Relaxed structures: Mg4HfSnO8

One point defect at a time was put into Mg4HfSnO8: O vacancy (next to 1 Hf and 3 Mg); Mg vacancy; Hf-on-Mg antisite. The perfect cell has 28 atoms. Its lattice was held, and the atoms relaxed.

Mg4HfSnO8 (F-43m), relaxed in HSE06:
{"group": "F-43m", "cell": {"a": 8.589}, "sites": [["Hf", "4b", 0, 0, 0.5], ["Mg", "16e", 0.1259, 0.1259, 0.1259], ["O", "16e", 0.118, 0.118, 0.882], ["O", "16e", 0.1317, 0.1317, 0.3683], ["Sn", "4d", 0.25, 0.25, 0.75]]}

A neutral O vacancy (next to 1 Hf and 3 Mg) in Mg4HfSnO8 (F-43m), 28-atom cell, relaxed in HSE06:
27
Lattice="4.2945 0 4.2945 4.2945 0 -4.2945 0 8.5889 0" pbc="T T T"
O 3.169 3.163 -3.152
Sn 2.172 6.435 -2.122
O 5.408 7.439 -1.156
O 3.17 1.126 -1.124
O 1.143 3.163 -1.125
Mg 3.225 3.214 -1.07
O 5.309 3.285 -0.986
O 3.307 5.306 -0.987
Mg 5.371 5.367 -1.045
Hf 4.297 8.581 0.002
O 1.013 1.031 1.013
O 3.308 3.285 1.015
O 5.326 5.309 1.031
O 7.565 7.587 1.009
O 5.426 1.127 1.131
Mg 7.505 1.083 1.079
Mg 5.385 3.206 1.09
Mg 3.25 5.367 1.077
O 3.139 7.439 1.114
Mg 1.065 7.548 1.065
Sn 2.146 2.179 2.146
O 3.135 5.426 3.135
Mg 5.374 1.083 3.211
Mg 3.205 7.511 3.205
O 3.27 1.012 3.27
O 5.304 7.587 3.271
Hf 4.244 4.256 4.244

A neutral O vacancy (next to 1 Hf and 3 Mg) in Mg4HfSnO8 (F-43m), 28-atom cell, relaxed in PBEsol:
27
Lattice="4.2972 0 4.2972 4.2972 0 -4.2972 0 8.5943 0" pbc="T T T"
O 3.168 3.164 -3.158
Sn 2.176 6.439 -2.121
O 5.412 7.442 -1.156
O 3.171 1.126 -1.126
O 1.139 3.164 -1.13
Mg 3.224 3.215 -1.073
O 5.299 3.301 -0.986
O 3.317 5.299 -0.98
Mg 5.375 5.374 -1.033
Hf 4.298 8.586 0.001
O 1.009 1.032 1.009
O 3.312 3.301 1.002
O 5.325 5.303 1.028
O 7.585 7.594 1.003
O 5.427 1.125 1.13
Mg 7.511 1.081 1.079
Mg 5.384 3.207 1.087
Mg 3.264 5.374 1.078
O 3.141 7.442 1.115
Mg 1.071 7.57 1.071
Sn 2.154 2.185 2.154
O 3.134 5.427 3.134
Mg 5.376 1.081 3.214
Mg 3.209 7.516 3.209
O 3.282 1 3.282
O 5.3 7.594 3.287
Hf 4.235 4.248 4.235

A neutral O vacancy (next to 1 Hf and 3 Mg) in Mg4HfSnO8 (F-43m), 28-atom cell, relaxed in r2SCAN:
27
Lattice="4.2942 0 4.2942 4.2942 0 -4.2942 0 8.5883 0" pbc="T T T"
O 3.167 3.161 -3.15
Sn 2.173 6.435 -2.121
O 5.408 7.436 -1.158
O 3.169 1.126 -1.125
O 1.144 3.161 -1.127
Mg 3.224 3.213 -1.07
O 5.303 3.292 -0.984
O 3.312 5.3 -0.983
Mg 5.371 5.368 -1.039
Hf 4.296 8.58 0.002
O 1.01 1.029 1.01
O 3.311 3.292 1.008
O 5.323 5.304 1.029
O 7.571 7.589 1.003
O 5.426 1.127 1.132
Mg 7.506 1.082 1.079
Mg 5.383 3.206 1.089
Mg 3.255 5.368 1.077
O 3.136 7.436 1.114
Mg 1.066 7.555 1.066
Sn 2.148 2.18 2.148
O 3.131 5.427 3.131
Mg 5.373 1.082 3.212
Mg 3.205 7.511 3.205
O 3.276 1.005 3.276
O 5.298 7.589 3.277
Hf 4.24 4.252 4.24

A neutral Mg vacancy in Mg4HfSnO8 (F-43m), 28-atom cell, spin-polarized, relaxed in HSE06:
27
Lattice="4.2945 0 4.2945 4.2945 0 -4.2945 0 8.5889 0" pbc="T T T"
O 3.41 7.61 -2.95
Sn 2.217 6.308 -2.077
O 5.151 7.424 -1.258
O 3.12 1.234 -1.175
Mg 3.209 3.221 -1.086
Mg 5.425 5.356 -1.092
O 5.294 3.269 -0.999
O 3.336 5.215 -0.959
O 1.344 7.61 -0.884
Hf 4.211 0.096 -0.083
O 3.037 7.424 0.857
O 1.021 1.042 1.021
Mg 7.502 1.111 1.035
O 3.296 3.269 0.999
O 5.311 5.381 1.017
O 5.41 1.067 1.115
Mg 5.365 3.201 1.071
O 7.416 3.183 1.138
O 1.119 5.412 1.119
Mg 3.203 5.356 1.131
Mg 1.081 7.502 1.081
Sn 2.165 2.166 2.165
O 5.433 3.183 3.121
Mg 5.329 1.111 3.207
O 3.151 5.323 3.151
O 3.309 1.106 3.309
Hf 4.285 4.261 4.285

A neutral Mg vacancy in Mg4HfSnO8 (F-43m), 28-atom cell, spin-polarized, relaxed in PBEsol:
27
Lattice="4.2972 0 4.2972 4.2972 0 -4.2972 0 8.5943 0" pbc="T T T"
O 3.365 7.615 -3.079
Sn 2.186 6.369 -2.111
O 3.134 1.192 -1.164
O 5.252 7.443 -1.199
Mg 3.211 3.222 -1.086
Mg 5.424 5.398 -1.077
O 5.285 3.289 -1.002
O 3.322 5.252 -0.975
O 1.218 7.615 -0.933
Hf 4.248 0.058 -0.049
Hf 0.011 4.26 0.011
O 1.005 1.026 1.005
Mg 7.497 1.071 1.048
O 3.295 3.289 0.988
O 5.311 5.325 1.014
O 3.099 7.443 0.955
O 5.416 1.11 1.119
Mg 5.373 3.208 1.076
O 7.439 3.163 1.142
O 1.132 5.418 1.132
Mg 3.22 5.398 1.127
Mg 1.089 7.506 1.089
Sn 2.138 2.179 2.138
O 5.439 3.163 3.142
Mg 5.345 1.071 3.199
O 3.154 5.287 3.154
O 3.311 1.142 3.311

A neutral Mg vacancy in Mg4HfSnO8 (F-43m), 28-atom cell, spin-polarized, relaxed in r2SCAN:
27
Lattice="4.2942 0 4.2942 4.2942 0 -4.2942 0 8.5883 0" pbc="T T T"
O 3.381 7.611 -3.022
Sn 2.194 6.334 -2.1
O 3.127 1.209 -1.167
O 5.213 7.432 -1.224
Mg 3.209 3.221 -1.085
Mg 5.423 5.373 -1.085
O 5.287 3.276 -1
O 3.326 5.238 -0.968
O 1.272 7.611 -0.913
Hf 4.233 0.078 -0.061
Hf 0.002 4.263 0.002
O 3.07 7.432 0.919
O 1.01 1.03 1.01
Mg 7.499 1.091 1.039
O 3.294 3.276 0.993
O 5.303 5.344 1.009
O 5.414 1.092 1.12
Mg 5.367 3.205 1.073
O 7.425 3.172 1.14
O 1.128 5.418 1.128
Mg 3.209 5.373 1.129
Mg 1.084 7.502 1.084
Sn 2.15 2.167 2.15
O 5.434 3.172 3.131
Mg 5.334 1.091 3.204
O 3.154 5.315 3.154
O 3.306 1.11 3.306

A neutral Hf-on-Mg antisite in Mg4HfSnO8 (F-43m), 28-atom cell, relaxed in HSE06:
28
Lattice="4.2945 0 4.2945 4.2945 0 -4.2945 0 8.5889 0" pbc="T T T"
Mg 3.21 1.133 -3.204
O 3.196 3.144 -3.169
Sn 2.24 6.379 -2.054
O 5.414 7.473 -1.177
Mg 1.091 1.133 -1.085
O 3.157 1.152 -1.138
O 1.126 3.144 -1.098
Mg 3.242 3.174 -1.052
O 5.339 3.239 -0.984
Mg 5.321 5.286 -1.041
O 3.386 5.077 -0.908
Hf 4.261 0.003 -0.033
Hf 0.019 4.293 0.019
O 7.631 7.752 0.874
O 1.006 1.031 1.006
O 3.31 3.239 1.045
O 5.292 5.241 0.997
Mg 3.254 5.286 1.026
Mg 1.041 7.535 1.041
O 5.395 1.128 1.1
Mg 5.387 3.235 1.093
O 1.145 5.424 1.145
O 3.117 7.473 1.119
Sn 2.108 2.182 2.108
O 3.239 1.053 3.239
O 3.16 5.457 3.16
Hf 3.225 7.534 3.225
O 5.168 7.752 3.337

A neutral Hf-on-Mg antisite in Mg4HfSnO8 (F-43m), 28-atom cell, relaxed in PBEsol:
28
Lattice="4.2972 0 4.2972 4.2972 0 -4.2972 0 8.5943 0" pbc="T T T"
Mg 3.221 1.132 -3.201
O 3.196 3.151 -3.17
Sn 2.205 6.369 -2.092
O 5.424 7.48 -1.166
Mg 1.096 1.132 -1.076
O 3.166 1.146 -1.131
O 1.127 3.151 -1.101
Mg 3.24 3.188 -1.058
Mg 5.323 5.299 -1.053
O 5.323 3.253 -0.982
O 3.372 5.118 -0.926
Hf 4.28 0.012 -0.018
Hf 0.019 4.298 0.019
O 7.637 7.736 0.897
O 0.996 1.009 0.996
O 3.315 3.253 1.026
O 5.269 5.227 0.972
Mg 3.244 5.299 1.026
O 5.412 1.132 1.115
Mg 5.387 3.231 1.089
O 1.147 5.432 1.147
Mg 1.053 7.534 1.053
O 3.131 7.48 1.127
Sn 2.107 2.182 2.107
O 3.162 5.463 3.162
Hf 3.235 7.538 3.235
O 3.257 1.042 3.257
O 5.195 7.736 3.34

A neutral Hf-on-Mg antisite in Mg4HfSnO8 (F-43m), 28-atom cell, relaxed in r2SCAN:
28
Lattice="4.2942 0 4.2942 4.2942 0 -4.2942 0 8.5883 0" pbc="T T T"
Mg 3.211 1.132 -3.204
O 3.194 3.145 -3.166
Sn 2.23 6.377 -2.064
O 5.414 7.471 -1.176
Mg 1.091 1.132 -1.083
O 3.156 1.151 -1.138
O 1.129 3.145 -1.1
Mg 3.24 3.179 -1.054
O 5.329 3.244 -0.981
Mg 5.322 5.291 -1.043
O 3.384 5.091 -0.91
Hf 4.264 0.005 -0.031
Hf 0.021 4.294 0.021
O 7.631 7.744 0.882
O 0.999 1.021 0.999
O 3.313 3.244 1.035
O 5.284 5.235 0.99
Mg 3.251 5.291 1.028
Mg 1.045 7.532 1.045
O 5.399 1.129 1.104
Mg 5.386 3.232 1.092
O 1.147 5.428 1.147
O 3.119 7.471 1.12
Sn 2.106 2.182 2.106
O 3.247 1.05 3.247
O 3.158 5.453 3.158
Hf 3.227 7.531 3.227
O 5.176 7.744 3.337
